Relaxed structures: SrSnO3

In SrSnO3, one Sr atom in 8 was replaced by Ti or Hf. All runs used one cell of 40 atoms, in which the atoms and the lattice relaxed.

SrSnO3 (Imma), relaxed in r2SCAN+rVV10+SOC:
{"group": "Imma", "cell": {"a": 5.699, "b": 8.024, "c": 5.75}, "sites": [["O", "4e", 0, 0.25, 0.0737], ["O", "8g", 0.25, 0.0403, 0.75], ["Sn", "4a", 0, 0, 0], ["Sr", "4e", 0, 0.25, 0.507]]}

Ti substituting for Sr in SrSnO3 (Imma), 1 in 8, relaxed in r2SCAN:
{"group": "Fmm2", "cell": {"a": 11.505, "b": 15.812, "c": 11.698}, "sites": [["O", "4a", 0, 0, 0.3471], ["O", "4a", 0, 0, 0.6945], ["O", "8b", 0.25, 0.25, 0.0896], ["O", "8c", 0, 0.2475, 0.9201], ["O", "8d", 0.2309, 0, 0.1719], ["O", "16e", 0.1156, 0.0939, 0.5094], ["O", "16e", 0.1255, 0.1473, 0.2561], ["O", "16e", 0.1303, 0.1495, 0.7582], ["O", "16e", 0.1311, 0.1053, 0.0042], ["Sn", "8c", 0, 0.1158, 0.8737], ["Sn", "8c", 0, 0.13, 0.3735], ["Sn", "16e", 0.2478, 0.1234, 0.6321], ["Sr", "4a", 0, 0, 0.1249], ["Sr", "8b", 0.25, 0.25, 0.3778], ["Sr", "8c", 0, 0.2493, 0.6322], ["Sr", "8d", 0.2497, 0, 0.3807], ["Ti", "4a", 0, 0, 0.5543]]}

Ti substituting for Sr in SrSnO3 (Imma), 1 in 8, relaxed in PBEsol:
{"group": "Fmm2", "cell": {"a": 11.501, "b": 15.871, "c": 11.672}, "sites": [["O", "4a", 0, 0, 0.3447], ["O", "4a", 0, 0, 0.6988], ["O", "8b", 0.25, 0.25, 0.0864], ["O", "8c", 0, 0.2483, 0.923], ["O", "8d", 0.2293, 0, 0.1744], ["O", "16e", 0.1153, 0.0919, 0.51], ["O", "16e", 0.1257, 0.149, 0.2562], ["O", "16e", 0.1299, 0.1522, 0.7571], ["O", "16e", 0.1308, 0.1029, 0.0028], ["Sn", "8c", 0, 0.1182, 0.873], ["Sn", "8c", 0, 0.1294, 0.374], ["Sn", "16e", 0.248, 0.1234, 0.6317], ["Sr", "4a", 0, 0, 0.1238], ["Sr", "8b", 0.25, 0.25, 0.3761], ["Sr", "8c", 0, 0.2497, 0.6335], ["Sr", "8d", 0.2482, 0, 0.382], ["Ti", "4a", 0, 0, 0.5569]]}

Ti substituting for Sr in SrSnO3 (Imma), 1 in 8, relaxed in r2SCAN+rVV10+SOC:
{"group": "Fmm2", "cell": {"a": 11.465, "b": 15.74, "c": 11.672}, "sites": [["O", "4a", 0, 0, 0.3474], ["O", "4a", 0, 0, 0.6947], ["O", "8b", 0.25, 0.25, 0.0896], ["O", "8c", 0, 0.2469, 0.9201], ["O", "8d", 0.2307, 0, 0.1721], ["O", "16e", 0.1157, 0.0942, 0.5094], ["O", "16e", 0.1256, 0.1473, 0.256], ["O", "16e", 0.1302, 0.1493, 0.7584], ["O", "16e", 0.131, 0.1053, 0.0041], ["Sn", "8c", 0, 0.1144, 0.8735], ["Sn", "8c", 0, 0.1304, 0.3735], ["Sn", "16e", 0.2477, 0.1234, 0.6321], ["Sr", "4a", 0, 0, 0.1255], ["Sr", "8b", 0.25, 0.25, 0.3781], ["Sr", "8c", 0, 0.2493, 0.632], ["Sr", "8d", 0.2494, 0, 0.3805], ["Ti", "4a", 0, 0, 0.5541]]}

Ti substituting for Sr in SrSnO3 (Imma), 1 in 8, relaxed in HSE06:
{"group": "Fmm2", "cell": {"a": 11.491, "b": 15.789, "c": 11.668}, "sites": [["O", "4a", 0, 0, 0.3474], ["O", "4a", 0, 0, 0.6929], ["O", "8b", 0.25, 0.25, 0.0896], ["O", "8c", 0, 0.2475, 0.9203], ["O", "8d", 0.231, 0, 0.1722], ["O", "16e", 0.1155, 0.0938, 0.5092], ["O", "16e", 0.1254, 0.1475, 0.2562], ["O", "16e", 0.1303, 0.1491, 0.7583], ["O", "16e", 0.1311, 0.1051, 0.0044], ["Sn", "8c", 0, 0.1157, 0.874], ["Sn", "8c", 0, 0.1301, 0.3735], ["Sn", "16e", 0.2478, 0.1234, 0.6321], ["Sr", "4a", 0, 0, 0.1244], ["Sr", "8b", 0.25, 0.25, 0.3774], ["Sr", "8c", 0, 0.2491, 0.6325], ["Sr", "8d", 0.25, 0, 0.3809], ["Ti", "4a", 0, 0, 0.5537]]}

Ti substituting for Sr in SrSnO3 (Imma), 1 in 8, relaxed in HISS:
{"group": "Fmm2", "cell": {"a": 11.412, "b": 15.646, "c": 11.604}, "sites": [["O", "4a", 0, 0, 0.3493], ["O", "4a", 0, 0, 0.6907], ["O", "8b", 0.25, 0.25, 0.0915], ["O", "8c", 0, 0.2468, 0.9186], ["O", "8d", 0.2316, 0, 0.1707], ["O", "16e", 0.1158, 0.0951, 0.509], ["O", "16e", 0.1254, 0.1467, 0.2561], ["O", "16e", 0.1303, 0.1472, 0.759], ["O", "16e", 0.1311, 0.1062, 0.0048], ["Sn", "8c", 0, 0.1134, 0.8744], ["Sn", "8c", 0, 0.1308, 0.3733], ["Sn", "16e", 0.2478, 0.1234, 0.6322], ["Sr", "4a", 0, 0, 0.1252], ["Sr", "8b", 0.25, 0.25, 0.3783], ["Sr", "8c", 0, 0.2488, 0.6319], ["Sr", "8d", 0.2496, 0, 0.8801], ["Ti", "4a", 0, 0, 0.5523]]}

Hf substituting for Sr in SrSnO3 (Imma), 1 in 8, relaxed in r2SCAN:
{"group": "Fmm2", "cell": {"a": 11.577, "b": 16.256, "c": 11.52}, "sites": [["Hf", "4a", 0, 0, 0.9042], ["O", "4a", 0, 0, 0.1605], ["O", "4a", 0, 0, 0.7282], ["O", "8b", 0.25, 0.25, 0.4168], ["O", "8c", 0, 0.2471, 0.0818], ["O", "8d", 0.2458, 0, 0.3322], ["O", "16e", 0.1112, 0.0883, 0.983], ["O", "16e", 0.1268, 0.1434, 0.2434], ["O", "16e", 0.1272, 0.1542, 0.7504], ["O", "16e", 0.1272, 0.1011, 0.5046], ["Sn", "8c", 0, 0.1247, 0.1231], ["Sn", "8c", 0, 0.1258, 0.6321], ["Sn", "16e", 0.2497, 0.1242, 0.3726], ["Sr", "4a", 0, 0, 0.3782], ["Sr", "8b", 0.25, 0.25, 0.1314], ["Sr", "8c", 0, 0.246, 0.3679], ["Sr", "8d", 0.2466, 0, 0.1209]]}

Hf substituting for Sr in SrSnO3 (Imma), 1 in 8, relaxed in PBEsol:
{"group": "Fmm2", "cell": {"a": 11.56, "b": 16.255, "c": 11.504}, "sites": [["Hf", "4a", 0, 0, 0.9034], ["O", "4a", 0, 0, 0.1631], ["O", "4a", 0, 0, 0.727], ["O", "8b", 0.25, 0.25, 0.4191], ["O", "8c", 0, 0.2475, 0.0795], ["O", "8d", 0.245, 0, 0.3298], ["O", "16e", 0.1112, 0.0872, 0.9829], ["O", "16e", 0.1268, 0.1556, 0.7507], ["O", "16e", 0.127, 0.1452, 0.2436], ["O", "16e", 0.127, 0.0991, 0.5054], ["Sn", "8c", 0, 0.125, 0.1231], ["Sn", "8c", 0, 0.1258, 0.6321], ["Sn", "16e", 0.2495, 0.1242, 0.3729], ["Sr", "4a", 0, 0, 0.3795], ["Sr", "8b", 0.25, 0.25, 0.1324], ["Sr", "8c", 0, 0.2462, 0.3669], ["Sr", "8d", 0.2454, 0, 0.1197]]}

Hf substituting for Sr in SrSnO3 (Imma), 1 in 8, relaxed in r2SCAN+rVV10+SOC:
{"group": "Fmm2", "cell": {"a": 11.532, "b": 16.19, "c": 11.498}, "sites": [["Hf", "4a", 0, 0, 0.9038], ["O", "4a", 0, 0, 0.1607], ["O", "4a", 0, 0, 0.7274], ["O", "8b", 0.25, 0.25, 0.4171], ["O", "8c", 0, 0.2475, 0.0817], ["O", "8d", 0.247, 0, 0.3322], ["O", "16e", 0.1112, 0.0884, 0.9832], ["O", "16e", 0.1269, 0.1433, 0.2435], ["O", "16e", 0.127, 0.1543, 0.7505], ["O", "16e", 0.1274, 0.1009, 0.5044], ["Sn", "8c", 0, 0.1249, 0.123], ["Sn", "8c", 0, 0.1253, 0.6321], ["Sn", "16e", 0.2498, 0.1242, 0.3728], ["Sr", "4a", 0, 0, 0.378], ["Sr", "8b", 0.25, 0.25, 0.1312], ["Sr", "8c", 0, 0.2459, 0.368], ["Sr", "8d", 0.2464, 0, 0.1211]]}
